Relaxed structures: TlGeSbBr6

One point defect at a time was put into TlGeSbBr6: Br vacancy; H interstitial; O interstitial. The perfect cell has 27 atoms. Its lattice was held, and the atoms relaxed.

TlGeSbBr6 (P312), relaxed in PBEsol (our DFT code):
{"group": "P312", "cell": {"a": 7.136, "c": 7.132}, "sites": [["Br", "6l", 0.0018, 0.368, 0.2297], ["Ge", "1c", "1/3", "2/3", 0], ["Sb", "1e", "2/3", "1/3", 0], ["Tl", "1b", 0, 0, 0.5]]}

TlGeSbBr6 (P312), relaxed in SG4 (VASP):
{"group": "P312", "cell": {"a": 7.116, "c": 7.329}, "sites": [["Br", "6l", 0.0014, 0.3651, 0.7223], ["Ge", "1d", "1/3", "2/3", 0.5], ["Sb", "1f", "2/3", "1/3", 0.5], ["Tl", "1a", 0, 0, 0]]}

TlGeSbBr6 (P312), relaxed in LDA (CP2K):
{"group": "P312", "cell": {"a": 7.14, "c": 6.724}, "sites": [["Br", "6l", 0.0037, 0.3789, 0.7469], ["Ge", "1d", "1/3", "2/3", 0.5], ["Sb", "1f", "2/3", "1/3", 0.5], ["Tl", "1a", 0, 0, 0]]}

A neutral Br vacancy in TlGeSbBr6 (P312), 27-atom cell, spin-polarized, relaxed in PBEsol (our DFT code):
26
Lattice="3.568 -6.1799 -7.132 -7.136 0 -7.132 3.568 6.1799 -7.132" pbc="T T T"
Br -1.323 -2.282 -16.273
Br 2.6 -0.156 -16.322
Br -1.305 2.297 -16.173
Tl 0.032 0.014 -14.333
Br 1.569 2.478 -12.669
Br -2.685 -0.051 -12.491
Br -2.288 3.818 -12.521
Br -2.262 -4.036 -12.433
Br 1.202 -2.242 -12.344
Br 4.598 0.078 -12.338
Sb -3.586 2.005 -10.965
Sb 3.76 2.295 -11.028
Sb -0.04 -4.136 -10.851
Ge 0.055 4.076 -10.768
Ge -3.757 -2.158 -10.718
Ge 3.546 -1.979 -10.535
Br -1.61 -2.139 -9.297
Br -4.699 -0.119 -9.309
Br -1.115 2.132 -9.298
Br 2.255 3.989 -9.259
Br 2.187 -3.805 -9.025
Br 2.715 -0.071 -9.048
Tl 0.079 -0.042 -7.384
Br 1.352 2.201 -5.351
Br -2.524 0.116 -5.256
Tl -0.072 -0.024 -0.121

A neutral Br vacancy in TlGeSbBr6 (P312), 27-atom cell, spin-polarized, relaxed in LDA (CP2K):
26
Lattice="3.57 -6.1834 -6.7236 -7.1399 0 -6.7236 3.57 6.1834 -6.7236" pbc="T T T"
Br 2.642 -0.19 -15.274
Br -1.311 -2.258 -15.231
Br -1.267 2.272 -15.24
Tl 0.054 0.032 -13.395
Br 1.606 2.609 -12.123
Br -2.811 -0.04 -11.917
Br -2.219 3.818 -11.872
Br -2.269 -3.912 -11.849
Br 1.324 -2.394 -11.766
Br 4.442 -0.042 -11.783
Sb 3.801 2.307 -10.47
Sb -3.58 2.022 -10.268
Sb -0.057 -4.148 -10.187
Ge -3.752 -2.132 -10.193
Ge 0.051 4.033 -10.172
Ge 3.522 -1.958 -9.924
Br -1.58 -2.072 -8.788
Br -1.077 2.017 -8.702
Br 2.329 3.929 -8.688
Br -4.619 -0.104 -8.64
Br 2.668 0.02 -8.549
Br 2.01 -3.656 -8.259
Tl 0.164 -0.22 -6.761
Br 1.337 2.275 -5.087
Br -2.628 0.047 -5.046
Tl -0.099 0.01 -0.115

A neutral H interstitial in TlGeSbBr6 (P312), 27-atom cell, spin-polarized, relaxed in PBEsol (our DFT code):
{"group": "R32", "cell": {"a": 12.36, "c": 21.396}, "sites": [["Br", "18f", 0.0846, 0.5413, 0.0889], ["Br", "18f", 0.0884, 0.5434, 0.7566], ["Br", "18f", 0.09, 0.5441, 0.4239], ["Ge", "9e", 0, 0.3338, 0.5], ["H", "3b", 0, 0, 0.5], ["Sb", "9e", 0, 0.6659, 0.5], ["Tl", "3a", 0, 0, 0], ["Tl", "6c", 0, 0, 0.3366]]}

A neutral H interstitial in TlGeSbBr6 (P312), 27-atom cell, spin-polarized, relaxed in r2SCAN (our DFT code):
{"group": "R32", "cell": {"a": 12.501, "c": 21.768}, "sites": [["Br", "18f", 0.0838, 0.5409, 0.0897], ["Br", "18f", 0.0883, 0.544, 0.7577], ["Br", "18f", 0.0895, 0.545, 0.425], ["Ge", "9e", 0, 0.3333, 0.5], ["H", "3b", 0, 0, 0.5], ["Sb", "9e", 0, 0.6657, 0.5], ["Tl", "3a", 0, 0, 0], ["Tl", "6c", 0, 0, 0.3366]]}

A neutral H interstitial in TlGeSbBr6 (P312), 27-atom cell, spin-polarized, relaxed in LDA (CP2K):
{"group": "R32", "cell": {"a": 12.367, "c": 20.171}, "sites": [["Br", "18f", 0.0717, 0.5333, 0.0834], ["Br", "18f", 0.0779, 0.5376, 0.7489], ["Br", "18f", 0.0957, 0.5462, 0.4208], ["Ge", "9e", 0, 0.3362, 0.5], ["H", "3b", 0, 0, 0.5], ["Sb", "9e", 0, 0.6624, 0.5], ["Tl", "3a", 0, 0, 0], ["Tl", "6c", 0, 0, 0.3527]]}

A neutral O interstitial in TlGeSbBr6 (P312), 27-atom cell, relaxed in PBEsol (our DFT code):
{"group": "R32", "cell": {"a": 12.36, "c": 21.396}, "sites": [["Br", "18f", 0.0529, 0.5249, 0.0772], ["Br", "18f", 0.0897, 0.5442, 0.7567], ["Br", "18f", 0.0942, 0.5465, 0.4283], ["Ge", "9e", 0, 0.3371, 0.5], ["O", "3b", 0, 0, 0.5], ["Sb", "9e", 0, 0.6633, 0.5], ["Tl", "3a", 0, 0, 0], ["Tl", "6c", 0, 0, 0.4036]]}

A neutral O interstitial in TlGeSbBr6 (P312), 27-atom cell, relaxed in SG4 (VASP):
{"group": "R32", "cell": {"a": 12.326, "c": 21.986}, "sites": [["Br", "18f", 0.0516, 0.5251, 0.0777], ["Br", "18f", 0.0919, 0.5453, 0.4306], ["Br", "18f", 0.0933, 0.5461, 0.7601], ["Ge", "9e", 0, 0.3369, 0.5], ["O", "3b", 0, 0, 0.5], ["Sb", "9e", 0, 0.6643, 0.5], ["Tl", "3a", 0, 0, 0], ["Tl", "6c", 0, 0, 0.4064]]}

A neutral O interstitial in TlGeSbBr6 (P312), 27-atom cell, relaxed in r2SCAN (our DFT code):
{"group": "R32", "cell": {"a": 12.501, "c": 21.768}, "sites": [["Br", "18f", 0.0542, 0.5264, 0.0777], ["Br", "18f", 0.0899, 0.5449, 0.7581], ["Br", "18f", 0.0925, 0.5463, 0.4291], ["Ge", "9e", 0, 0.3381, 0.5], ["O", "3b", 0, 0, 0.5], ["Sb", "9e", 0, 0.6631, 0.5], ["Tl", "3a", 0, 0, 0], ["Tl", "6c", 0, 0, 0.4054]]}

A neutral O interstitial in TlGeSbBr6 (P312), 27-atom cell, relaxed in LDA (CP2K):
{"group": "R32", "cell": {"a": 12.367, "c": 20.171}, "sites": [["Br", "18f", 0.0545, 0.5235, 0.0769], ["Br", "18f", 0.0777, 0.5373, 0.7484], ["Br", "18f", 0.1028, 0.5509, 0.4244], ["Ge", "9e", 0, 0.3379, 0.5], ["O", "3b", 0, 0, 0.5], ["Sb", "9e", 0, 0.6628, 0.5], ["Tl", "3a", 0, 0, 0], ["Tl", "6c", 0, 0, 0.3966]]}
